Relaxed structures: Cr3MnSi4

In Cr3MnSi4, every Mn atom was replaced by Ti, V, Fe or Re. Each began in the structure of Cr3MnSi4, and the atoms and the lattice relaxed within its symmetry.

Cr3MnSi4 (R3), spin-polarized, relaxed in PBEsol (GPAW):
{"group": "R3", "cell": {"a": 6.443, "c": 7.825}, "sites": [["Cr", "9b", 0.0954, 0.6841, 0.0457], ["Mn", "3a", 0, 0, 0.8616], ["Si", "3a", 0, 0, 0.1494], ["Si", "9b", 0.0405, 0.2709, 0.6173]]}

Cr3TiSi4 (R3), relaxed in PBEsol (GPAW):
{"group": "R3", "cell": {"a": 6.513, "c": 8.178}, "sites": [["Cr", "9b", 0.0878, 0.6821, 0.0483], ["Si", "3a", 0, 0, 0.1597], ["Si", "9b", 0.0307, 0.2669, 0.6129], ["Ti", "3a", 0, 0, 0.8569]]}

Cr3FeSi4 (R3), spin-polarized, relaxed in PBEsol (GPAW):
{"group": "R3", "cell": {"a": 6.43, "c": 7.796}, "sites": [["Cr", "9b", 0.0978, 0.684, 0.0459], ["Fe", "3a", 0, 0, 0.861], ["Si", "3a", 0, 0, 0.1472], ["Si", "9b", 0.0427, 0.272, 0.618]]}

Cr3TiSi4 (R3), held on the lattice of Cr3MnSi4, relaxed in PBEsol (GPAW):
{"group": "R3", "cell": {"a": 6.443, "c": 7.825}, "sites": [["Cr", "9b", 0.0861, 0.6827, 0.0491], ["Si", "3a", 0, 0, 0.1603], ["Si", "9b", 0.0302, 0.2723, 0.6129], ["Ti", "3a", 0, 0, 0.8535]]}
